Relaxed structures: SiO2

A uniaxial stress strained SiO2 along [100]. Positive strain is tensile. The atoms and the rest of the lattice relaxed, so that the only stress is the imposed one.

SiO2 (C2221), relaxed in PBEsol (VASP):
{"group": "C222_1", "cell": {"a": 5.004, "b": 8.867, "c": 8.329}, "sites": [["O", "4a", 0.1747, 0, 0], ["O", "4b", 0, 0.1559, 0.75], ["O", "8c", 0.1762, 0.2178, 0.4569], ["Si", "8c", 0.0786, 0.1643, 0.9373]]}

SiO2 (started in C2221), relaxed in MS-B86bl (VASP):
{"group": "P2_1", "cell": {"a": 5.094, "b": 8.45, "c": 5.14, "beta": 119.71}, "sites": [["O", "2a", 0.0218, 0.0302, 0.4412], ["O", "2a", 0.1414, 0.0631, 0.9999], ["O", "2a", 0.1592, 0.3131, 0.3185], ["O", "2a", 0.4194, 0.5959, 0.4413], ["Si", "2a", 0.1057, 0.5004, 0.3302], ["Si", "2a", 0.2244, 0.1257, 0.3301]]}

SiO2 (C2221), -2% uniaxial strain along [100], relaxed in PBEsol (VASP):
{"group": "P2_1", "cell": {"a": 4.902, "b": 8.247, "c": 5.071, "beta": 118.87}, "sites": [["O", "2a", 0.0583, 0.8863, 0.4337], ["O", "2a", 0.1523, 0.1869, 0.3047], ["O", "2a", 0.1969, 0.9372, 0.9992], ["O", "2a", 0.3762, 0.4873, 0.4352], ["Si", "2a", 0.0703, 0.3738, 0.3267], ["Si", "2a", 0.2558, 0, 0.3256]]}

SiO2 (C2221), -2% uniaxial strain along [100], relaxed in MS-B86bl (VASP):
{"group": "P2_1", "cell": {"a": 4.992, "b": 8.371, "c": 5.121, "beta": 119.14}, "sites": [["O", "2a", 0.042, 0.895, 0.439], ["O", "2a", 0.1554, 0.1869, 0.3111], ["O", "2a", 0.1665, 0.9373, 0.9989], ["O", "2a", 0.3981, 0.4785, 0.4411], ["Si", "2a", 0.088, 0.3739, 0.3284], ["Si", "2a", 0.2396, 0, 0.3268]]}

SiO2 (C2221), -1% uniaxial strain along [100], relaxed in PBEsol (VASP):
{"group": "P2_1", "cell": {"a": 4.952, "b": 8.295, "c": 5.078, "beta": 119.13}, "sites": [["O", "2a", 0.0478, 0.8902, 0.433], ["O", "2a", 0.1538, 0.1869, 0.308], ["O", "2a", 0.1849, 0.9374, 0.9986], ["O", "2a", 0.3866, 0.4831, 0.4356], ["Si", "2a", 0.0791, 0.374, 0.3283], ["Si", "2a", 0.2482, 0.9999, 0.3263]]}

SiO2 (C2221), -1% uniaxial strain along [100], relaxed in MS-B86bl (VASP):
{"group": "P2_1", "cell": {"a": 5.043, "b": 8.405, "c": 5.131, "beta": 119.42}, "sites": [["O", "2a", 0.0337, 0.8988, 0.4403], ["O", "2a", 0.1551, 0.9372, 0.9993], ["O", "2a", 0.1572, 0.1869, 0.3147], ["O", "2a", 0.4073, 0.4748, 0.4416], ["Si", "2a", 0.0958, 0.3741, 0.3294], ["Si", "2a", 0.233, 0.9998, 0.3283]]}

SiO2 (C2221), -1% uniaxial strain along [100], relaxed in WC (SIESTA):
{"group": "P2_1", "cell": {"a": 4.689, "b": 8.002, "c": 4.986, "beta": 118.07}, "sites": [["O", "2a", 0.0893, 0.9944, 0.421], ["O", "2a", 0.1411, 0.3131, 0.282], ["O", "2a", 0.2673, 0.063, 0.0004], ["O", "2a", 0.3313, 0.6318, 0.4203], ["Si", "2a", 0.0318, 0.4999, 0.3212], ["Si", "2a", 0.2896, 0.1263, 0.3217]]}

SiO2 (C2221), +1% uniaxial strain along [100], relaxed in PBEsol (VASP):
{"group": "P2_1", "cell": {"a": 5.052, "b": 8.352, "c": 5.103, "beta": 119.61}, "sites": [["O", "2a", 0.0374, 0.8963, 0.4373], ["O", "2a", 0.1576, 0.1869, 0.3157], ["O", "2a", 0.163, 0.9375, 0.9984], ["O", "2a", 0.4015, 0.477, 0.4404], ["Si", "2a", 0.0921, 0.3744, 0.331], ["Si", "2a", 0.2377, 0.9995, 0.3287]]}

SiO2 (C2221), +1% uniaxial strain along [100], relaxed in MS-B86bl (VASP):
{"group": "P2_1", "cell": {"a": 5.145, "b": 8.482, "c": 5.152, "beta": 119.94}, "sites": [["O", "2a", 0.0125, 0.9085, 0.4425], ["O", "2a", 0.1265, 0.9373, 0.9991], ["O", "2a", 0.1611, 0.1869, 0.3225], ["O", "2a", 0.4309, 0.465, 0.4442], ["Si", "2a", 0.1152, 0.3744, 0.3321], ["Si", "2a", 0.2162, 0.9994, 0.3308]]}

SiO2 (C2221), +1% uniaxial strain along [100], relaxed in WC (SIESTA):
{"group": "P2_1", "cell": {"a": 4.784, "b": 8.033, "c": 5.002, "beta": 118.55}, "sites": [["O", "2a", 0.0843, 0.9972, 0.4233], ["O", "2a", 0.1447, 0.3131, 0.2895], ["O", "2a", 0.2529, 0.0632, 0.9997], ["O", "2a", 0.3393, 0.6288, 0.4239], ["Si", "2a", 0.0401, 0.5004, 0.3243], ["Si", "2a", 0.2839, 0.1257, 0.3238]]}

SiO2 (C2221), +2% uniaxial strain along [100], relaxed in PBEsol (VASP):
{"group": "P2_1", "cell": {"a": 5.102, "b": 8.384, "c": 5.115, "beta": 119.86}, "sites": [["O", "2a", 0.0306, 0.8999, 0.439], ["O", "2a", 0.1508, 0.9377, 0.9979], ["O", "2a", 0.1594, 0.1869, 0.3195], ["O", "2a", 0.4105, 0.4733, 0.4429], ["Si", "2a", 0.0997, 0.3746, 0.3326], ["Si", "2a", 0.2313, 0.9993, 0.3296]]}

SiO2 (C2221), +2% uniaxial strain along [100], relaxed in MS-B86bl (VASP):
{"group": "P2_1", "cell": {"a": 5.165, "b": 8.523, "c": 5.167, "beta": 119.62}, "sites": [["O", "2a", 0.0021, 0.458, 0.4478], ["O", "2a", 0.1082, 0.9373, 0.1072], ["O", "2a", 0.1635, 0.6869, 0.8368], ["O", "2a", 0.4468, 0.4155, 0.003], ["Si", "2a", 0.1279, 0.4993, 0.7959], ["Si", "2a", 0.2049, 0.8746, 0.8714]]}

SiO2 (C2221), +2% uniaxial strain along [100], relaxed in WC (SIESTA):
{"group": "P2_1", "cell": {"a": 4.832, "b": 8.055, "c": 5.01, "beta": 118.77}, "sites": [["O", "2a", 0.0808, 0.8727, 0.4237], ["O", "2a", 0.1464, 0.1869, 0.2934], ["O", "2a", 0.245, 0.9374, 0.9986], ["O", "2a", 0.3443, 0.5008, 0.4261], ["Si", "2a", 0.0449, 0.3745, 0.3262], ["Si", "2a", 0.2803, 0.9993, 0.3243]]}

SiO2 (C2221), +2% uniaxial strain along [100], other dimensions held, relaxed in PBEsol (VASP):
{"group": "P2_1", "cell": {"a": 5.102, "b": 8.322, "c": 5.116, "beta": 119.9}, "sites": [["O", "2a", 0.0413, 0.8967, 0.442], ["O", "2a", 0.1583, 0.9374, 0.9988], ["O", "2a", 0.1595, 0.1869, 0.3194], ["O", "2a", 0.4019, 0.4768, 0.4442], ["Si", "2a", 0.0932, 0.3749, 0.3323], ["Si", "2a", 0.2381, 0.999, 0.3305]]}

SiO2 (C2221), +2% uniaxial strain along [100], other dimensions held, relaxed in MS-B86bl (VASP):
{"group": "P2_1", "cell": {"a": 5.165, "b": 8.449, "c": 5.167, "beta": 119.61}, "sites": [["O", "2a", 0.0195, 0.9652, 0.57], ["O", "2a", 0.1222, 0.937, 0.1219], ["O", "2a", 0.163, 0.6869, 0.8369], ["O", "2a", 0.4297, 0.4085, 0.9808], ["Si", "2a", 0.1151, 0.499, 0.7823], ["Si", "2a", 0.2178, 0.8749, 0.8846]]}

SiO2 (C2221), +2% uniaxial strain along [100], other dimensions held, relaxed in WC (SIESTA):
{"group": "P2_1", "cell": {"a": 4.832, "b": 8.019, "c": 5.015, "beta": 118.76}, "sites": [["O", "2a", 0.0852, 0.8716, 0.4256], ["O", "2a", 0.1463, 0.1869, 0.2932], ["O", "2a", 0.2471, 0.9373, 0.9989], ["O", "2a", 0.3414, 0.502, 0.4274], ["Si", "2a", 0.0425, 0.3747, 0.3262], ["Si", "2a", 0.2828, 0.9991, 0.3246]]}
